Relaxed structures: KCoMnAs2

One point defect at a time was put into KCoMnAs2: Mn vacancy; Co vacancy. The perfect cell has 25 atoms. Its lattice was held, and the atoms relaxed.

A neutral Mn vacancy in KCoMnAs2 (I-4m2), 25-atom cell, spin-polarized, relaxed in PBEsol (doubtful):
{"group": "I-4", "cell": {"a": 8.441, "c": 13.602}, "sites": [["As", "4e", 0, 0, 0.1488], ["As", "8g", 0.0914, 0.3003, 0.6484], ["As", "8g", 0.0948, 0.3171, 0.3307], ["Co", "2d", 0, 0.5, 0.75], ["Co", "8g", 0.1012, 0.8115, 0.2518], ["K", "2b", 0, 0, 0.5], ["K", "8g", 0.1021, 0.3007, 0.0033], ["Mn", "8g", 0.1064, 0.7978, 0.7528]]}

A neutral Co vacancy in KCoMnAs2 (I-4m2), 25-atom cell, spin-polarized, relaxed in PBEsol (doubtful):
{"group": "I-4", "cell": {"a": 8.441, "c": 13.602}, "sites": [["As", "4e", 0, 0, 0.3514], ["As", "8g", 0.0987, 0.3004, 0.8508], ["As", "8g", 0.0994, 0.3014, 0.1559], ["Co", "8g", 0.1016, 0.7997, 0.7496], ["K", "2a", 0, 0, 0], ["K", "8g", 0.1014, 0.3006, 0.4993], ["Mn", "2d", 0, 0.5, 0.75], ["Mn", "8g", 0.1008, 0.8031, 0.2501]]}
